Relaxed structures: Rh3Cu4

Films of Rh3Cu4 with (110) faces were cut to different thicknesses. Each has the bulk's composition, and bare surfaces. Indices refer to the conventional cell of the ordered crystal (I4/mmm). On the cubic axes of the simpler crystal in which Cu and Rh aren't told apart, (110) is of the type {100}. The in-plane lattice was held at the bulk's, and all atoms relaxed.

Rh3Cu4 (I4/mmm), relaxed in r2SCAN+SOC:
{"group": "I4/mmm", "cell": {"a": 2.683, "c": 24.407}, "sites": [["Cu", "4e", 0, 0, 0.1383], ["Cu", "4e", 0, 0, 0.4276], ["Rh", "2a", 0, 0, 0], ["Rh", "4e", 0, 0, 0.2872]]}

The (110) surface of Rh3Cu4 (I4/mmm), 3.8 Å film, relaxed in r2SCAN:
14
Lattice="3.7935 0 0 -1.8967 12.2029 0 0 0 14.8845" pbc="T T F"
Cu 0 1.751 6.487
Cu 1.897 3.3 6.53
Cu 0 8.903 6.53
Cu 1.897 10.452 6.487
Rh 1.897 0 6.571
Rh 0 5.132 6.614
Rh 1.897 7.071 6.614
Rh 0 0 8.313
Rh 1.897 5.132 8.271
Rh 0 7.071 8.271
Cu 1.897 1.751 8.397
Cu 0 3.3 8.355
Cu 1.897 8.903 8.355
Cu 0 10.452 8.397

The (110) surface of Rh3Cu4 (I4/mmm), 3.8 Å film, relaxed in PBEsol:
14
Lattice="3.769 0 0 -1.8845 12.1976 0 0 0 14.8845" pbc="T T F"
Cu 0 1.775 6.515
Cu 1.885 3.358 6.536
Cu 0 8.84 6.536
Cu 1.885 10.423 6.515
Rh 1.885 0 6.583
Rh 0 5.165 6.584
Rh 1.885 7.032 6.584
Rh 0 0 8.301
Cu 0 3.358 8.348
Rh 1.885 5.165 8.3
Rh 0 7.032 8.3
Cu 1.885 8.84 8.348
Cu 1.885 1.775 8.37
Cu 0 10.423 8.37

The (110) surface of Rh3Cu4 (I4/mmm), 5.7 Å film, relaxed in r2SCAN:
21
Lattice="3.7935 0 0 -1.8967 12.2029 0 0 0 16.769" pbc="T T F"
Rh 1.897 0 6.503
Cu 0 1.773 6.549
Cu 1.897 10.43 6.549
Cu 1.897 3.367 6.559
Rh 0 5.168 6.551
Rh 1.897 7.035 6.551
Cu 0 8.836 6.559
Rh 0 0 8.385
Cu 1.897 1.751 8.385
Cu 0 3.362 8.385
Rh 1.897 5.175 8.385
Rh 0 7.028 8.385
Cu 1.897 8.841 8.385
Cu 0 10.452 8.385
Cu 0 1.773 10.22
Cu 1.897 3.367 10.21
Rh 0 5.168 10.218
Rh 1.897 7.035 10.218
Cu 0 8.836 10.21
Cu 1.897 10.43 10.22
Rh 1.897 0 10.266

The (110) surface of Rh3Cu4 (I4/mmm), 5.7 Å film, relaxed in PBEsol:
21
Lattice="3.769 0 0 -1.8845 12.1976 0 0 0 16.769" pbc="T T F"
Rh 1.885 0 6.534
Cu 0 1.77 6.559
Cu 1.885 3.378 6.559
Rh 0 5.176 6.558
Rh 1.885 7.022 6.558
Cu 0 8.82 6.559
Cu 1.885 10.427 6.559
Rh 0 0 8.385
Cu 1.885 1.765 8.385
Cu 0 3.372 8.385
Rh 1.885 5.173 8.385
Rh 0 7.025 8.385
Cu 1.885 8.825 8.385
Cu 0 10.433 8.385
Rh 1.885 0 10.235
Cu 0 1.77 10.21
Cu 1.885 3.378 10.21
Rh 0 5.176 10.211
Rh 1.885 7.022 10.211
Cu 0 8.82 10.21
Cu 1.885 10.427 10.21

The (110) surface of Rh3Cu4 (I4/mmm), 7.5 Å film, relaxed in r2SCAN:
28
Lattice="3.7935 0 0 -1.8967 12.2029 0 0 0 18.6536" pbc="T T F"
Rh 1.897 0 6.529
Rh 0 5.163 6.533
Rh 1.897 7.04 6.533
Cu 0 1.79 6.555
Cu 1.897 3.364 6.566
Cu 0 8.838 6.566
Cu 1.897 10.413 6.555
Rh 0 0 8.348
Cu 1.897 1.758 8.402
Cu 0 3.387 8.405
Rh 1.897 5.198 8.356
Rh 0 7.005 8.356
Cu 1.897 8.816 8.405
Cu 0 10.445 8.402
Cu 1.897 3.387 10.248
Cu 0 8.816 10.248
Rh 1.897 0 10.306
Cu 0 1.758 10.252
Rh 0 5.198 10.298
Rh 1.897 7.005 10.298
Cu 1.897 10.445 10.252
Rh 0 0 12.125
Cu 1.897 1.79 12.098
Cu 0 3.364 12.088
Rh 1.897 5.163 12.12
Rh 0 7.04 12.12
Cu 1.897 8.838 12.088
Cu 0 10.413 12.098

The (110) surface of Rh3Cu4 (I4/mmm), 7.5 Å film, relaxed in PBEsol:
28
Lattice="3.769 0 0 -1.8845 12.1976 0 0 0 18.6536" pbc="T T F"
Rh 0 5.166 6.548
Rh 1.885 7.031 6.548
Rh 1.885 0 6.553
Cu 0 1.786 6.572
Cu 1.885 3.372 6.577
Cu 0 8.826 6.577
Cu 1.885 10.412 6.572
Rh 0 0 8.357
Cu 1.885 1.761 8.408
Cu 0 3.393 8.408
Rh 1.885 5.198 8.364
Rh 0 7 8.364
Cu 1.885 8.804 8.408
Cu 0 10.437 8.408
Cu 0 1.761 10.246
Cu 1.885 3.393 10.246
Cu 0 8.804 10.246
Cu 1.885 10.437 10.246
Rh 1.885 0 10.296
Rh 0 5.198 10.29
Rh 1.885 7 10.29
Rh 0 0 12.101
Cu 1.885 1.786 12.081
Cu 0 3.372 12.077
Rh 1.885 5.166 12.105
Rh 0 7.031 12.105
Cu 1.885 8.826 12.077
Cu 0 10.412 12.081

The (110) surface of Rh3Cu4 (I4/mmm), 9.4 Å film, relaxed in r2SCAN:
35
Lattice="3.7935 0 0 -1.8967 12.2029 0 0 0 20.5381" pbc="T T F"
Rh 1.897 0 6.539
Cu 0 1.787 6.546
Rh 0 5.164 6.519
Rh 1.897 7.039 6.519
Cu 1.897 10.416 6.546
Cu 1.897 3.363 6.551
Cu 0 8.84 6.551
Rh 1.897 5.19 8.342
Rh 0 7.013 8.342
Rh 0 0 8.352
Cu 1.897 1.773 8.403
Cu 0 3.383 8.402
Cu 1.897 8.82 8.402
Cu 0 10.43 8.403
Rh 1.897 0 10.269
Cu 0 1.76 10.269
Cu 1.897 3.4 10.269
Rh 0 5.217 10.269
Rh 1.897 6.986 10.269
Cu 0 8.803 10.269
Cu 1.897 10.443 10.269
Cu 1.897 1.773 12.135
Cu 0 3.383 12.136
Cu 1.897 8.82 12.136
Cu 0 10.43 12.135
Rh 0 0 12.186
Rh 1.897 5.19 12.196
Rh 0 7.013 12.196
Rh 1.897 0 13.999
Cu 0 1.787 13.992
Cu 1.897 3.363 13.987
Rh 0 5.164 14.019
Rh 1.897 7.039 14.019
Cu 0 8.84 13.987
Cu 1.897 10.416 13.992

The (110) surface of Rh3Cu4 (I4/mmm), 9.4 Å film, relaxed in PBEsol:
35
Lattice="3.769 0 0 -1.8845 12.1976 0 0 0 20.5381" pbc="T T F"
Rh 0 5.168 6.54
Rh 1.885 7.03 6.54
Rh 1.885 0 6.569
Cu 0 1.78 6.567
Cu 1.885 3.37 6.568
Cu 0 8.827 6.568
Cu 1.885 10.417 6.567
Rh 0 0 8.368
Cu 1.885 1.773 8.414
Cu 0 3.388 8.41
Rh 1.885 5.188 8.357
Rh 0 7.01 8.357
Cu 1.885 8.809 8.41
Cu 0 10.424 8.414
Rh 1.885 0 10.269
Cu 0 1.76 10.269
Cu 1.885 3.405 10.269
Rh 0 5.218 10.269
Rh 1.885 6.98 10.269
Cu 0 8.793 10.269
Cu 1.885 10.438 10.269
Cu 1.885 1.773 12.124
Cu 0 3.388 12.128
Cu 1.885 8.809 12.128
Cu 0 10.424 12.124
Rh 0 0 12.17
Rh 1.885 5.188 12.181
Rh 0 7.01 12.181
Rh 1.885 0 13.969
Cu 0 1.78 13.971
Cu 1.885 3.37 13.97
Rh 0 5.168 13.998
Rh 1.885 7.03 13.998
Cu 0 8.827 13.97
Cu 1.885 10.417 13.971

The (110) surface of Rh3Cu4 (I4/mmm), 9.4 Å film, relaxed in r2SCAN+SOC:
35
Lattice="3.7945 0 0 -1.8972 12.2025 0 0 0 20.5381" pbc="T T F"
Rh 1.897 0 6.534
Cu 0 1.787 6.547
Rh 0 5.163 6.517
Rh 1.897 7.04 6.517
Cu 1.897 10.415 6.547
Cu 1.897 3.363 6.55
Cu 0 8.84 6.55
Rh 1.897 5.189 8.342
Rh 0 7.013 8.342
Rh 0 0 8.351
Cu 1.897 1.772 8.402
Cu 0 3.384 8.402
Cu 1.897 8.819 8.402
Cu 0 10.43 8.402
Rh 1.897 0 10.269
Cu 0 1.76 10.269
Cu 1.897 3.399 10.269
Rh 0 5.216 10.269
Rh 1.897 6.987 10.269
Cu 0 8.803 10.269
Cu 1.897 10.442 10.269
Cu 1.897 1.772 12.136
Cu 0 3.384 12.136
Cu 1.897 8.819 12.136
Cu 0 10.43 12.136
Rh 0 0 12.187
Rh 1.897 5.189 12.196
Rh 0 7.013 12.196
Rh 1.897 0 14.004
Cu 0 1.787 13.991
Cu 1.897 3.363 13.988
Rh 0 5.163 14.021
Rh 1.897 7.04 14.021
Cu 0 8.84 13.988
Cu 1.897 10.415 13.991
